Relaxed structures: ZrSSe

In a sheet of ZrSSe, a fraction x of the Se atoms was replaced by Te. Every composition used one cell of 12 atoms with 4 of these sites, and the atoms and the in-plane lattice relaxed.

A sheet of Zr4S4TeSe3, relaxed in r2SCAN:
12
Lattice="6.5314 3.7738 0 -6.5314 3.7738 0 0 0 16.2706" pbc="T T F"
Te -4.352 3.774 6.255
Se 2.177 3.774 6.57
S -1.092 1.895 6.781
S -1.092 5.653 6.781
Zr -0.002 3.774 8.149
Zr 3.277 1.905 8.173
Zr 6.516 3.774 8.172
Zr 3.277 5.643 8.173
S 1.102 1.873 9.533
S 1.102 5.675 9.533
Se -2.196 3.774 9.745
Se 4.347 3.774 9.759

A sheet of Zr4S4TeSe3, relaxed in PBEsol:
12
Lattice="6.4116 3.7048 0 -6.4116 3.7048 0 0 0 16.2706" pbc="T T F"
Te -4.273 3.705 6.242
Se 2.131 3.705 6.554
S -1.069 1.866 6.762
S -1.069 5.544 6.762
Zr 3.218 1.871 8.173
Zr -0.002 3.705 8.155
Zr 6.398 3.705 8.169
Zr 3.218 5.538 8.173
S 1.081 1.835 9.551
S 1.081 5.575 9.551
Se -2.158 3.705 9.763
Se 4.268 3.705 9.768

A sheet of Zr2S2TeSe, relaxed in r2SCAN:
12
Lattice="6.5678 3.7958 0 -6.5678 3.7958 0 0 0 16.3062" pbc="T T F"
Te -4.373 3.796 6.248
Se 2.202 3.796 6.58
S -1.104 1.892 6.793
S -1.104 5.7 6.793
Zr 0 0 8.153
Zr -3.284 1.898 8.153
Zr 3.284 1.898 8.153
Zr 0 3.796 8.153
S 1.104 1.892 9.513
S 1.104 5.7 9.513
Se -2.202 3.796 9.726
Te 4.373 3.796 10.058

A sheet of Zr2S2TeSe, relaxed in PBEsol:
12
Lattice="6.4387 3.7008 0 -6.4387 3.7008 0 0 0 16.3062" pbc="T T F"
Te -4.291 3.701 6.228
Se 2.151 3.701 6.549
S -1.084 1.848 6.767
S -1.084 5.554 6.767
Zr 0 0 8.153
Zr -3.219 1.85 8.153
Zr 3.219 1.85 8.153
Zr 0 3.701 8.153
S 1.084 1.848 9.539
S 1.084 5.554 9.539
Se -2.151 3.701 9.757
Te 4.291 3.701 10.078

A sheet of Zr4S4Te3Se, relaxed in r2SCAN:
12
Lattice="6.6068 3.7987 0 -6.6068 3.7987 0 0 0 16.3418" pbc="T T F"
Te -4.402 3.799 6.309
Te 2.204 3.799 6.286
S -1.113 1.911 6.845
S -1.113 5.687 6.845
Zr 3.317 1.92 8.215
Zr -0.005 3.799 8.184
Zr 6.587 3.799 8.207
Zr 3.317 5.677 8.215
S 1.12 1.892 9.536
S 1.12 5.706 9.536
Se 4.393 3.799 9.778
Te -2.212 3.799 10.096

A sheet of Zr4S4Te3Se, relaxed in PBEsol:
12
Lattice="6.4768 3.7198 0 -6.4768 3.7198 0 0 0 16.3418" pbc="T T F"
Te -4.317 3.72 6.296
Te 2.157 3.72 6.274
S -1.089 1.868 6.821
S -1.089 5.572 6.821
Zr 3.252 1.879 8.217
Zr -0.004 3.72 8.181
Zr 6.456 3.72 8.209
Zr 3.252 5.561 8.217
S 1.096 1.854 9.558
S 1.096 5.586 9.558
Se 4.311 3.72 9.797
Te -2.166 3.72 10.103
